Relaxed structures: SnO2

The crystal structure of SnO2 was changed from Pnma to rutile, anatase or fluorite. The composition was held, and the atoms and the lattice relaxed within each structure's symmetry.

SnO2 (Pnma), relaxed in HSE06 (our DFT code):
{"group": "Pnma", "cell": {"a": 7.834, "b": 3.318, "c": 5.346}, "sites": [["O", "4c", 0.1065, 0.75, 0.8888], ["O", "4c", 0.1458, 0.75, 0.3727], ["Sn", "4c", 0.162, 0.25, 0.1419]]}

SnO2 (Pnma), relaxed in SCAN+rVV10 (VASP):
{"group": "Pnma", "cell": {"a": 7.74, "b": 3.329, "c": 5.363}, "sites": [["O", "4c", 0.1086, 0.75, 0.8931], ["O", "4c", 0.1396, 0.75, 0.3798], ["Sn", "4c", 0.1636, 0.25, 0.1495]]}

SnO2 (Pnma), relaxed in r2SCAN+D3(BJ)-ATM (our DFT code):
{"group": "Pnma", "cell": {"a": 7.772, "b": 3.324, "c": 5.354}, "sites": [["O", "4c", 0.1081, 0.75, 0.891], ["O", "4c", 0.1412, 0.75, 0.3771], ["Sn", "4c", 0.163, 0.25, 0.1461]]}

SnO2 (Fm-3m), unstable to distortion according to a learned potential, relaxed in SCAN+rVV10 (VASP):
{"group": "Fm-3m", "cell": {"a": 5.065}, "sites": [["O", "8c", 0.25, 0.25, 0.25], ["Sn", "4a", 0, 0, 0]]}
